Relaxed structures: Al3InN4

A uniaxial stress strained Al3InN4 along [110]. Positive strain is tensile. The atoms and the rest of the lattice relaxed, so that the only stress is the imposed one.

Al3InN4 (Pm-3m), -1% uniaxial strain along [110], relaxed in LDA (VASP):
{"group": "Cmmm", "cell": {"a": 5.914, "b": 5.972, "c": 4.242}, "sites": [["Al", "2b", 0, 0.5, 0], ["Al", "4f", 0.25, 0.25, 0.5], ["In", "2a", 0, 0, 0], ["N", "2c", 0, 0.5, 0.5], ["N", "2d", 0, 0, 0.5], ["N", "4e", 0.25, 0.25, 0]]}

Al3InN4 (Pm-3m), -2% uniaxial strain along [110], relaxed in LDA (VASP):
{"group": "Cmmm", "cell": {"a": 5.854, "b": 5.971, "c": 4.26}, "sites": [["Al", "2b", 0, 0.5, 0], ["Al", "4f", 0.25, 0.25, 0.5], ["In", "2a", 0, 0, 0], ["N", "2c", 0, 0.5, 0.5], ["N", "2d", 0, 0, 0.5], ["N", "4e", 0.25, 0.25, 0]]}

Al3InN4 (Pm-3m), -3% uniaxial strain along [110], relaxed in LDA (VASP):
{"group": "Cmmm", "cell": {"a": 5.794, "b": 5.971, "c": 4.278}, "sites": [["Al", "2b", 0, 0.5, 0], ["Al", "4f", 0.25, 0.25, 0.5], ["In", "2a", 0, 0, 0], ["N", "2c", 0, 0.5, 0.5], ["N", "2d", 0, 0, 0.5], ["N", "4e", 0.25, 0.25, 0]]}

Al3InN4 (Pm-3m), -3% uniaxial strain along [110], other dimensions held, relaxed in LDA (VASP):
{"group": "Cmmm", "cell": {"a": 5.794, "b": 5.973, "c": 4.224}, "sites": [["Al", "2b", 0, 0.5, 0], ["Al", "4f", 0.25, 0.25, 0.5], ["In", "2a", 0, 0, 0], ["N", "2c", 0, 0.5, 0.5], ["N", "2d", 0, 0, 0.5], ["N", "4e", 0.25, 0.25, 0]]}
